Tetragonal Mg2IrSi2 from first principles

The starting structure is a calculated one from the Open Quantum Materials Database.

Method
Structure relaxed by r2SCAN in our DFT code. Relaxed separately: PBEsol (our DFT code) and the machine-learned potential MACE-MPA-0.

Computing times, on virtual CPUs of a shared AMD EPYC server
Method | k-points | One run
r2SCAN (our DFT code) | 5×5×8 | 36 s on 1 CPU
r2SCAN (VASP) | 5×5×8 | not given
PBEsol (our DFT code) | 5×5×8 | 22 s on 1 CPU
MS1 (VASP) | 5×5×8 | not given
r2SCAN+SOC (our DFT code) | 5×5×8 | 72 s on 1 CPU
HSE06 (our DFT code) | 5×5×8 | 53 s on 4 CPUs
HSE12s+SOC (our DFT code) | 5×5×8 | 2.7 min on 16 CPUs
MACE-MPA-0 | n/a | under 1 s on 1 CPU
One run is the wall time to compute the 10-atom cell from scratch, at fixed geometry with those k-points, plus any analysis of its bands, orbitals and charges, which differs between methods.

The density of states is a broadened average over interpolated bands, and can be 20% or more from the value at the Fermi level itself.

Structure
Tetragonal, P4/mbm (No. 127), with a = 6.216 Å, c = 4.162 Å
Mg 4g (0.322, 0.178, 0)
Si 4h (0.133, 0.367, 1/2)
Ir 2b (0, 0, 1/2)

Properties
Property | r2SCAN | PBEsol | MACE-MPA-0
Formation energy (eV/atom) | −0.503 | −0.485 | −0.406
Volume per atom (Å³) | 16.08 | 15.99 | 16.10
Density of states at E_F (states/eV per atom) | 0.14 | 0.16 | n/a
Highest phonon at Γ (cm⁻¹) | n/a | 467 | 395

It has no band gap in r2SCAN, and the states at the Fermi level are mainly Si p and Ir d. It has none in HSE06 or HSE12s+SOC either.

Stability
At 0 K, PBEsol finds it unstable against strain.